Relaxed structures: Co3Ag2Cu2

Films of Co3Ag2Cu2 with (11-20) faces were cut to different thicknesses. Each has the bulk's composition, and bare surfaces. The in-plane lattice was held at the bulk's, and all atoms relaxed.

The (11-20) surface of Co3Ag2Cu2 (R3m), 3.9 Å film, spin-polarized, relaxed in PBEsol:
21
Lattice="14.9785 0 0 -0.4569 4.5078 0 0 0 15.616" pbc="T T F"
Ag 12.534 3.563 6.315
Ag 6.07 2.87 6.356
Cu 10.577 0.383 6.617
Cu -0.056 2.205 6.612
Co 2.075 0.894 6.723
Co 3.65 4.203 6.714
Co 8.493 1.655 6.759
Ag 6.303 0.613 7.808
Ag 12.751 1.307 7.808
Co 3.896 1.899 7.808
Cu 10.471 2.704 7.808
Co 1.851 3.221 7.808
Co 8.216 3.877 7.808
Cu -0.393 4.42 7.808
Co 2.075 0.894 8.893
Co 8.493 1.655 8.857
Co 3.65 4.203 8.902
Cu 10.577 0.383 8.999
Cu -0.056 2.205 9.004
Ag 6.07 2.87 9.26
Ag 12.534 3.563 9.301

The (11-20) surface of Co3Ag2Cu2 (R3m), 3.9 Å film, spin-polarized, relaxed in r2SCAN:
21
Lattice="15.2496 0.017 0 -0.46 4.5389 0 0 0 15.616" pbc="T T F"
Ag 6.177 2.849 6.33
Ag 12.766 3.611 6.296
Cu 10.794 0.422 6.62
Cu -0.057 2.218 6.612
Co 2.083 0.921 6.721
Co 3.703 4.253 6.717
Co 8.658 1.663 6.756
Ag 6.429 0.582 7.808
Ag 12.999 1.343 7.808
Co 3.954 1.948 7.808
Cu 10.672 2.746 7.808
Co 1.888 3.242 7.808
Co 8.395 3.912 7.808
Cu -0.399 4.436 7.808
Co 2.083 0.921 8.895
Co 8.658 1.663 8.86
Co 3.703 4.253 8.899
Cu 10.794 0.422 8.996
Cu -0.057 2.218 9.004
Ag 6.177 2.849 9.286
Ag 12.766 3.611 9.32

The (11-20) surface of Co3Ag2Cu2 (R3m), 5.2 Å film, spin-polarized, relaxed in PBEsol:
28
Lattice="14.9785 0 0 -0.4569 4.5078 0 0 0 16.9239" pbc="T T F"
Ag 6.05 2.869 6.312
Ag 12.533 3.559 6.262
Cu 10.561 0.423 6.682
Cu -0.036 2.177 6.667
Co 2.094 0.888 6.835
Co 3.634 4.184 6.836
Co 8.472 1.698 6.894
Ag 6.306 0.614 7.718
Ag 12.759 1.302 7.686
Cu 10.458 2.728 7.746
Cu -0.372 4.389 7.746
Co 3.907 1.938 7.77
Co 1.84 3.162 7.808
Co 8.24 3.878 7.787
Co 2.069 0.908 9.116
Co 8.468 1.624 9.137
Cu 10.686 0.474 9.178
Cu -0.144 2.135 9.178
Ag 6.078 2.868 9.206
Ag 12.53 3.556 9.238
Co 3.679 4.192 9.154
Co 8.243 3.952 10.03
Co 3.862 1.931 10.087
Co 1.866 3.141 10.089
Cu 10.332 2.677 10.242
Cu -0.265 4.431 10.257
Ag 6.278 0.615 10.612
Ag 12.761 1.305 10.662

The (11-20) surface of Co3Ag2Cu2 (R3m), 5.2 Å film, spin-polarized, relaxed in r2SCAN:
28
Lattice="15.2496 0.017 0 -0.46 4.5389 0 0 0 16.9239" pbc="T T F"
Ag 12.742 3.562 6.25
Ag 6.175 2.924 6.288
Cu 10.776 0.338 6.699
Cu -0.068 2.23 6.694
Co 2.117 1.011 6.847
Co 8.67 1.668 6.798
Co 3.673 4.269 6.813
Ag 6.432 0.655 7.686
Ag 12.991 1.292 7.68
Cu 10.661 2.651 7.741
Cu -0.375 4.462 7.731
Co 3.985 1.984 7.778
Co 1.857 3.245 7.794
Co 8.412 3.854 7.824
Co 2.087 0.976 9.13
Co 8.642 1.584 9.1
Co 3.755 4.253 9.146
Cu 10.891 0.382 9.183
Cu -0.145 2.193 9.193
Ag 6.202 2.925 9.237
Ag 12.761 3.562 9.244
Co 3.903 1.999 10.111
Co 1.887 3.28 10.077
Co 8.44 3.937 10.126
Cu 10.546 2.607 10.225
Cu -0.298 4.499 10.23
Ag 6.405 0.654 10.636
Ag 12.972 1.292 10.674

The (11-20) surface of Co3Ag2Cu2 (R3m), 6.5 Å film, spin-polarized, relaxed in PBEsol:
35
Lattice="14.9785 0 0 -0.4569 4.5078 0 0 0 18.2319" pbc="T T F"
Ag 12.539 3.564 6.221
Ag 6.019 2.845 6.269
Cu 10.534 0.38 6.676
Cu -0.01 2.238 6.67
Co 2.093 0.904 6.842
Co 3.618 4.168 6.821
Co 8.469 1.694 6.892
Ag 12.757 1.306 7.636
Ag 6.304 0.597 7.662
Cu 10.446 2.696 7.796
Cu -0.35 4.432 7.804
Co 3.892 1.912 7.866
Co 1.864 3.182 7.897
Co 8.232 3.889 7.898
Cu 10.633 0.437 9.116
Co 2.084 0.913 9.116
Co 8.491 1.662 9.116
Cu -0.111 2.162 9.116
Ag 6.085 2.857 9.116
Ag 12.534 3.562 9.116
Co 3.697 4.188 9.116
Co 1.864 3.182 10.335
Co 8.232 3.889 10.334
Co 3.892 1.912 10.366
Cu 10.446 2.696 10.435
Cu -0.35 4.432 10.428
Ag 6.304 0.597 10.57
Ag 12.757 1.306 10.596
Co 8.469 1.694 11.34
Co 2.093 0.904 11.39
Co 3.618 4.168 11.411
Cu 10.534 0.38 11.556
Cu -0.01 2.238 11.562
Ag 6.019 2.845 11.963
Ag 12.539 3.564 12.011

The (11-20) surface of Co3Ag2Cu2 (R3m), 6.5 Å film, spin-polarized, relaxed in r2SCAN:
35
Lattice="15.2496 0.017 0 -0.46 4.5389 0 0 0 18.2319" pbc="T T F"
Ag 6.126 2.887 6.225
Ag 12.758 3.572 6.19
Cu 10.751 0.324 6.683
Cu -0.039 2.281 6.681
Co 2.103 0.998 6.846
Co 8.679 1.707 6.818
Co 3.684 4.238 6.816
Ag 6.443 0.637 7.64
Ag 12.992 1.298 7.619
Cu 10.652 2.654 7.824
Cu -0.356 4.484 7.799
Co 3.943 1.962 7.853
Co 1.886 3.251 7.898
Co 8.386 3.882 7.878
Cu 10.853 0.367 9.116
Co 2.099 0.957 9.116
Co 8.671 1.592 9.116
Cu -0.112 2.186 9.116
Ag 6.176 2.907 9.116
Ag 12.785 3.57 9.116
Co 3.744 4.299 9.116
Co 1.886 3.251 10.334
Co 3.943 1.962 10.379
Cu 10.652 2.654 10.408
Co 8.386 3.882 10.354
Cu -0.356 4.484 10.432
Ag 6.443 0.637 10.592
Ag 12.992 1.298 10.613
Co 2.103 0.998 11.386
Co 8.679 1.707 11.414
Co 3.684 4.238 11.416
Cu 10.751 0.324 11.549
Cu -0.039 2.281 11.551
Ag 6.126 2.887 12.007
Ag 12.758 3.572 12.042
